Relaxed structures: MgSe

Biaxial strain was applied to MgSe in the (11-20) plane. Positive strain is tensile. The atoms and the rest of the lattice relaxed, so that the only stress is the imposed one.

MgSe (P63mc), +1.5% biaxial strain in the (11-20) plane, relaxed in PBEsol (GPAW):
{"group": "Cmc2_1", "cell": {"a": 4.154, "b": 7.419, "c": 6.883}, "sites": [["Mg", "4a", 0, 0.3331, 0.5008], ["Se", "4a", 0, 0.3377, 0.1242]]}

MgSe (P63mc), +3% biaxial strain in the (11-20) plane, relaxed in PBEsol (GPAW):
{"group": "Cmc2_1", "cell": {"a": 4.097, "b": 7.528, "c": 6.985}, "sites": [["Mg", "4a", 0, 0.3332, 0.4995], ["Se", "4a", 0, 0.3409, 0.1255]]}

MgSe (P63mc), +4.5% biaxial strain in the (11-20) plane, relaxed in PBEsol (GPAW):
{"group": "Cmc2_1", "cell": {"a": 4.048, "b": 7.638, "c": 7.086}, "sites": [["Mg", "4a", 0, 0.3334, 0.4984], ["Se", "4a", 0, 0.3434, 0.1266]]}

MgSe (P63mc), +4.5% biaxial strain in the (11-20) plane, other dimensions held, relaxed in PBEsol (GPAW):
{"group": "Cmc2_1", "cell": {"a": 4.22, "b": 7.638, "c": 7.086}, "sites": [["Mg", "4a", 0, 0.3332, 0.5003], ["Se", "4a", 0, 0.3384, 0.1247]]}
